Relaxed structures: Fe2Pd3Au

In Fe2Pd3Au, the spins of the Fe atoms were started parallel, alternating in sign from one plane of Fe to the next, or absent. The atoms, the lattice and the sizes of the moments relaxed in each state.

Fe2Pd3Au (P4/mmm), spins ferromagnetic, relaxed in PBEsol (VASP):
{"group": "P4/mmm", "cell": {"a": 2.722, "c": 11.374}, "sites": [["Au", "1b", 0, 0, 0.5], ["Fe", "2g", 0, 0, 0.1595], ["Pd", "1c", 0.5, 0.5, 0], ["Pd", "2h", 0.5, 0.5, 0.3137]]}

Fe2Pd3Au (started in P4/mmm), spins alternating (100) planes, relaxed in PBEsol (VASP):
{"group": "Pmmm", "cell": {"a": 2.76, "b": 2.769, "c": 11.055}, "sites": [["Au", "1c", 0, 0, 0.5], ["Fe", "2q", 0, 0, 0.1596], ["Pd", "1f", 0.5, 0.5, 0], ["Pd", "2t", 0.5, 0.5, 0.3119]]}

Fe2Pd3Au (P4/mmm), spins alternating (110) planes, relaxed in PBEsol (VASP):
{"group": "P4/mmm", "cell": {"a": 2.79, "c": 10.872}, "sites": [["Au", "1b", 0, 0, 0.5], ["Fe", "2g", 0, 0, 0.1601], ["Pd", "1c", 0.5, 0.5, 0], ["Pd", "2h", 0.5, 0.5, 0.3111]]}

Fe2Pd3Au (P4/mmm), no spin, relaxed in PBEsol (VASP):
{"group": "P4/mmm", "cell": {"a": 2.681, "c": 11.25}, "sites": [["Au", "1b", 0, 0, 0.5], ["Fe", "2g", 0, 0, 0.1573], ["Pd", "1c", 0.5, 0.5, 0], ["Pd", "2h", 0.5, 0.5, 0.3083]]}
